Relaxed structures: W2SiGe3

Films of W2SiGe3 with (010) faces were cut to different thicknesses. Each has the bulk's composition, and bare surfaces. Indices refer to the conventional cell of the ordered crystal (Amm2). On the tetragonal axes of the simpler crystal in which Ge and Si aren't told apart, (010) is of the type {110}. The in-plane lattice was held at the bulk's, and all atoms relaxed.

The (010) surface of W2SiGe3 (Amm2), 4.7 Å film, relaxed in PBE (GPAW):
12
Lattice="8.1833 0 0 0 4.6876 0 0 0 15.3456" pbc="T T F"
Ge 5.542 2.344 5.909
Ge 2.452 2.344 6.013
Ge 6.915 0 6.259
W 4.062 0 6.64
Si 1.466 0 6.758
W 0.021 2.344 7.16
W 4.112 2.344 8.186
Si 5.558 0 8.588
W 8.154 0 8.706
Ge 2.824 0 9.086
Ge 6.543 2.344 9.332
Ge 1.451 2.344 9.437

The (010) surface of W2SiGe3 (Amm2), 7.0 Å film, relaxed in PBE (GPAW):
18
Lattice="8.1833 0 0 0 4.6876 0 0 0 17.6913" pbc="T T F"
Ge 6.961 0 6.298
Ge 2.763 2.344 6.332
Ge 5.363 2.344 6.327
Si 1.314 0 6.571
W 4.079 0 6.713
W 0.036 2.344 6.695
Ge 2.716 0 8.846
Si 5.434 0 8.846
W 8.132 0 8.846
Ge 1.383 2.344 8.846
W 4.084 2.344 8.846
Ge 6.775 2.344 8.846
W 4.079 0 10.978
W 0.036 2.344 10.997
Si 1.314 0 11.12
Ge 6.961 0 11.393
Ge 2.763 2.344 11.359
Ge 5.363 2.344 11.364

The (010) surface of W2SiGe3 (Amm2), 9.4 Å film, relaxed in PBE (GPAW):
24
Lattice="8.1833 0 0 0 4.6876 0 0 0 20.0369" pbc="T T F"
Ge 6.992 0 6.306
Ge 2.743 2.344 6.347
Ge 5.33 2.344 6.283
Si 1.326 0 6.572
W 4.056 0 6.671
W 0.062 2.344 6.653
Si 5.425 0 8.793
Ge 6.798 2.344 8.773
Ge 2.729 0 8.866
W 8.171 0 8.906
Ge 1.363 2.344 8.854
W 4.105 2.344 8.865
W 4.079 0 11.131
Si 1.333 0 11.244
Ge 6.821 0 11.171
W 0.013 2.344 11.172
Ge 5.455 2.344 11.183
Ge 2.706 2.344 11.264
W 8.148 0 13.365
W 4.153 2.344 13.384
Si 5.417 0 13.465
Ge 2.901 0 13.731
Ge 6.835 2.344 13.69
Ge 1.238 2.344 13.754
